Orthorhombic ZrO5 from first principles

This crystal was modelled from TiS5 (Cmcm) by replacing Ti by Zr, then replacing S by O.

Method
Structure relaxed by r2SCAN+D3(BJ) in the program VASP. Relaxed separately: rev-vdW-DF2 (VASP).

Computing times, on virtual CPUs of a shared Intel Xeon server
Method | k-points | One run
r2SCAN+D3(BJ) (VASP) | 12×12×4 | not given
r2SCAN+D3(BJ) (GPAW) | 12×12×4 | 28 min on 8 CPUs
rev-vdW-DF2 (VASP) | 12×12×4 | not given
MVS (VASP) | 12×12×4 | not given
One run is the wall time to compute the 12-atom cell from scratch, at fixed geometry with those k-points, plus any analysis of its bands, orbitals and charges, which differs between methods.

A machine-learned potential finds that this structure, once disturbed, distorts and gains at least 226 meV per atom. The density of states is a broadened average over interpolated bands, and can be 20% or more from the value at the Fermi level itself.

Structure
The crystal is orthorhombic (Cmcm). Its primitive cell in POSCAR format:
ZrO5
1.0
-3.1443 0 0
-1.5722 5.0059 0
0 0 -10.0895
O Zr
10 2
Direct
0.1755 0.6491 0.75
0.8245 0.3509 0.25
0.7554 0.4892 0.9744
0.2446 0.5108 0.0256
0.2446 0.5108 0.4744
0.7554 0.4892 0.5256
0.5624 0.8753 0.3193
0.4376 0.1247 0.6807
0.4376 0.1247 0.8193
0.5624 0.8753 0.1807
0.793 0.414 0.75
0.207 0.586 0.25

Properties
Formation energy (eV/atom): r2SCAN+D3(BJ) gives −1.122, rev-vdW-DF2 gives −1.221
Volume per atom (Å³): r2SCAN+D3(BJ) gives 13.23, rev-vdW-DF2 gives 13.44
Density of states within 0.4 eV of E_F (states/eV per atom): r2SCAN+D3(BJ) gives 0.76, rev-vdW-DF2 gives 0.78

It has no band gap in r2SCAN+D3(BJ), and the states at the Fermi level are mainly O p. The hybrid HSE06+D3(BJ) in the program VASP has no result, as it failed a test of convergence.